Relaxed structures: La4S2TeSeH4

Biaxial strain was applied to La4S2TeSeH4 in the (001) plane. Positive strain is tensile. Indices refer to the conventional cell of the ordered crystal (C2/m). The atoms and the rest of the lattice relaxed, so that the only stress is the imposed one.

La4S2TeSeH4 (C2/m), relaxed in r2SCAN+D3(BJ)-ATM (our DFT code):
{"group": "C2/m", "cell": {"a": 17.521, "b": 4.105, "c": 7.123, "beta": 113.91}, "sites": [["H", "4i", 0.1317, 0, 0.7982], ["H", "4i", 0.1328, 0.5, 0.3007], ["La", "4i", 0.1314, 0.5, 0.9696], ["La", "4i", 0.1352, 0, 0.4649], ["S", "4i", 0.2498, 0, 0.2477], ["Se", "2a", 0, 0, 0], ["Te", "2d", 0, 0.5, 0.5]]}

La4S2TeSeH4 (C2/m), +0.8% biaxial strain in the (001) plane, relaxed in r2SCAN (our DFT code):
{"group": "C2/m", "cell": {"a": 17.657, "b": 4.154, "c": 7.134, "beta": 113.43}, "sites": [["H", "4i", 0.1318, 0, 0.4651], ["H", "4i", 0.1325, 0.5, 0.9645], ["La", "4i", 0.1316, 0.5, 0.2934], ["La", "4i", 0.1349, 0, 0.8054], ["S", "4i", 0.2497, 0, 0.251], ["Se", "2a", 0, 0, 0], ["Te", "2d", 0, 0.5, 0.5]]}

La4S2TeSeH4 (C2/m), +0.8% biaxial strain in the (001) plane, relaxed in PBEsol (our DFT code):
{"group": "C2/m", "cell": {"a": 17.283, "b": 4.103, "c": 7.043, "beta": 113.68}, "sites": [["H", "4i", 0.1311, 0, 0.4646], ["H", "4i", 0.1327, 0.5, 0.9636], ["La", "4i", 0.1318, 0.5, 0.2935], ["La", "4i", 0.1353, 0, 0.8057], ["S", "4i", 0.25, 0, 0.2524], ["Se", "2a", 0, 0, 0], ["Te", "2d", 0, 0.5, 0.5]]}

La4S2TeSeH4 (C2/m), +0.8% biaxial strain in the (001) plane, relaxed in mBEEF (VASP):
{"group": "C2/m", "cell": {"a": 17.673, "b": 4.149, "c": 7.13, "beta": 113.38}, "sites": [["H", "4i", 0.1311, 0, 0.4647], ["H", "4i", 0.1319, 0.5, 0.9639], ["La", "4i", 0.1312, 0.5, 0.2931], ["La", "4i", 0.1349, 0, 0.8049], ["S", "4i", 0.2494, 0, 0.2503], ["Se", "2a", 0, 0, 0], ["Te", "2d", 0, 0.5, 0.5]]}

La4S2TeSeH4 (C2/m), +1.6% biaxial strain in the (001) plane, relaxed in r2SCAN (our DFT code):
{"group": "C2/m", "cell": {"a": 17.689, "b": 4.187, "c": 7.118, "beta": 112.85}, "sites": [["H", "4i", 0.1319, 0, 0.4653], ["H", "4i", 0.1323, 0.5, 0.9643], ["La", "4i", 0.1319, 0.5, 0.2939], ["La", "4i", 0.1346, 0, 0.8055], ["S", "4i", 0.2497, 0, 0.2505], ["Se", "2a", 0, 0, 0], ["Te", "2d", 0, 0.5, 0.5]]}

La4S2TeSeH4 (C2/m), +1.6% biaxial strain in the (001) plane, relaxed in PBEsol (our DFT code):
{"group": "C2/m", "cell": {"a": 17.318, "b": 4.136, "c": 7.025, "beta": 113.11}, "sites": [["H", "4i", 0.1311, 0, 0.4642], ["H", "4i", 0.1324, 0.5, 0.9628], ["La", "4i", 0.1321, 0.5, 0.2938], ["La", "4i", 0.1349, 0, 0.8056], ["S", "4i", 0.25, 0, 0.2519], ["Se", "2a", 0, 0, 0], ["Te", "2d", 0, 0.5, 0.5]]}

La4S2TeSeH4 (C2/m), +1.6% biaxial strain in the (001) plane, relaxed in mBEEF (VASP):
{"group": "C2/m", "cell": {"a": 17.7, "b": 4.182, "c": 7.115, "beta": 112.79}, "sites": [["H", "4i", 0.1312, 0, 0.4655], ["H", "4i", 0.1317, 0.5, 0.9643], ["La", "4i", 0.1315, 0.5, 0.2939], ["La", "4i", 0.1345, 0, 0.8054], ["S", "4i", 0.2494, 0, 0.2497], ["Se", "2a", 0, 0, 0], ["Te", "2d", 0, 0.5, 0.5]]}

La4S2TeSeH4 (C2/m), +2.4% biaxial strain in the (001) plane, relaxed in r2SCAN (our DFT code):
{"group": "C2/m", "cell": {"a": 17.721, "b": 4.22, "c": 7.103, "beta": 112.27}, "sites": [["H", "4i", 0.1319, 0, 0.4656], ["H", "4i", 0.1321, 0.5, 0.9642], ["La", "4i", 0.1322, 0.5, 0.2946], ["La", "4i", 0.1343, 0, 0.8057], ["S", "4i", 0.2497, 0, 0.25], ["Se", "2a", 0, 0, 0], ["Te", "2d", 0, 0.5, 0.5]]}

La4S2TeSeH4 (C2/m), +2.4% biaxial strain in the (001) plane, relaxed in PBEsol (our DFT code):
{"group": "C2/m", "cell": {"a": 17.353, "b": 4.168, "c": 7.009, "beta": 112.53}, "sites": [["H", "4i", 0.1312, 0, 0.464], ["H", "4i", 0.1321, 0.5, 0.9622], ["La", "4i", 0.1324, 0.5, 0.2943], ["La", "4i", 0.1346, 0, 0.8056], ["S", "4i", 0.25, 0, 0.2513], ["Se", "2a", 0, 0, 0], ["Te", "2d", 0, 0.5, 0.5]]}

La4S2TeSeH4 (C2/m), +2.4% biaxial strain in the (001) plane, relaxed in r2SCAN+D3(BJ)-ATM (our DFT code):
{"group": "C2/m", "cell": {"a": 17.64, "b": 4.204, "c": 7.075, "beta": 112.3}, "sites": [["H", "4i", 0.1319, 0, 0.4654], ["H", "4i", 0.1321, 0.5, 0.9639], ["La", "4i", 0.1322, 0.5, 0.2944], ["La", "4i", 0.1343, 0, 0.8056], ["S", "4i", 0.2497, 0, 0.2503], ["Se", "2a", 0, 0, 0], ["Te", "2d", 0, 0.5, 0.5]]}

La4S2TeSeH4 (C2/m), +2.4% biaxial strain in the (001) plane, relaxed in mBEEF (VASP):
{"group": "C2/m", "cell": {"a": 17.727, "b": 4.215, "c": 7.101, "beta": 112.19}, "sites": [["H", "4i", 0.1313, 0, 0.4665], ["H", "4i", 0.1314, 0.5, 0.9648], ["La", "4i", 0.1319, 0.5, 0.2949], ["La", "4i", 0.134, 0, 0.8061], ["S", "4i", 0.2493, 0, 0.2491], ["Se", "2a", 0, 0, 0], ["Te", "2d", 0, 0.5, 0.5]]}

La4S2TeSeH4 (C2/m), +2.4% biaxial strain in the (001) plane, other dimensions held, relaxed in r2SCAN (our DFT code):
{"group": "C2/m", "cell": {"a": 17.815, "b": 4.22, "c": 7.179, "beta": 112.83}, "sites": [["H", "4i", 0.1321, 0, 0.4657], ["H", "4i", 0.1322, 0.5, 0.9648], ["La", "4i", 0.1319, 0.5, 0.2941], ["La", "4i", 0.1345, 0, 0.8057], ["S", "4i", 0.2495, 0, 0.2497], ["Se", "2a", 0, 0, 0], ["Te", "2d", 0, 0.5, 0.5]]}

La4S2TeSeH4 (C2/m), +2.4% biaxial strain in the (001) plane, other dimensions held, relaxed in PBEsol (our DFT code):
{"group": "C2/m", "cell": {"a": 17.432, "b": 4.168, "c": 7.09, "beta": 113.07}, "sites": [["H", "4i", 0.1314, 0, 0.4648], ["H", "4i", 0.1324, 0.5, 0.9635], ["La", "4i", 0.1322, 0.5, 0.2941], ["La", "4i", 0.1349, 0, 0.8058], ["S", "4i", 0.2498, 0, 0.2511], ["Se", "2a", 0, 0, 0], ["Te", "2d", 0, 0.5, 0.5]]}

La4S2TeSeH4 (C2/m), +2.4% biaxial strain in the (001) plane, other dimensions held, relaxed in mBEEF (VASP):
{"group": "C2/m", "cell": {"a": 17.833, "b": 4.215, "c": 7.175, "beta": 112.78}, "sites": [["H", "4i", 0.1315, 0, 0.466], ["H", "4i", 0.1316, 0.5, 0.9649], ["La", "4i", 0.1315, 0.5, 0.294], ["La", "4i", 0.1344, 0, 0.8057], ["S", "4i", 0.2491, 0, 0.2488], ["Se", "2a", 0, 0, 0], ["Te", "2d", 0, 0.5, 0.5]]}
